Relaxed structures: FeTeS

Films of FeTeS with (100) faces were cut to different thicknesses. Each has the bulk's composition, and bare surfaces. Indices refer to the conventional cell of the ordered crystal (Pmn21). The in-plane lattice was held at the bulk's, and all atoms relaxed.

The (100) surface of FeTeS (Pmn21), 3.6 Å film, relaxed in PBEsol (GPAW) (doubtful):
6
Lattice="4.773 0 0 0 5.7755 0 0 0 14.8052" pbc="T T F"
S 4.328 1.132 6.13
Te 2.735 4.723 6.382
Fe 4.007 2.808 7.373
Fe 0.766 5.696 7.432
Te 2.038 1.835 8.424
S 0.445 4.02 8.675

The (100) surface of FeTeS (Pmn21), 5.4 Å film, relaxed in PBEsol (GPAW) (doubtful):
9
Lattice="4.773 0 0 0 5.7755 0 0 0 16.6104" pbc="T T F"
Te 2.627 4.906 6.396
S 4.531 0.861 6.655
Fe 3.782 2.849 6.986
Te 2.04 2.086 8.305
S 0.255 3.82 8.305
Fe 1.034 5.738 8.305
Fe 3.782 2.849 9.624
S 4.531 0.861 9.956
Te 2.627 4.906 10.215

The (100) surface of FeTeS (Pmn21), 7.2 Å film, relaxed in PBEsol (GPAW) (doubtful):
12
Lattice="4.773 0 0 0 5.7755 0 0 0 18.4156" pbc="T T F"
Te 2.571 4.914 6.315
S 4.539 0.878 6.651
Fe 3.777 2.867 6.83
Fe 1.009 5.744 8.266
Te 2.174 2.114 8.371
S 0.131 3.697 8.387
S 4.642 0.809 10.029
Te 2.599 5.002 10.044
Fe 3.764 2.857 10.15
Fe 0.996 5.755 11.586
S 0.234 3.765 11.765
Te 2.202 2.026 12.101

The (100) surface of FeTeS (Pmn21), 9.0 Å film, relaxed in PBEsol (GPAW) (doubtful):
15
Lattice="4.773 0 0 0 5.7755 0 0 0 20.2208" pbc="T T F"
Te 2.58 4.927 6.323
S 4.562 0.863 6.65
Fe 3.802 2.869 6.835
Te 2.177 2.107 8.332
Fe 1.029 5.732 8.298
S 0.135 3.72 8.392
S 4.64 0.764 10.11
Fe 3.765 2.875 10.11
Te 2.554 5.019 10.11
S 0.135 3.72 11.829
Te 2.177 2.107 11.888
Fe 1.029 5.732 11.923
Fe 3.802 2.869 13.386
S 4.562 0.863 13.571
Te 2.58 4.927 13.898
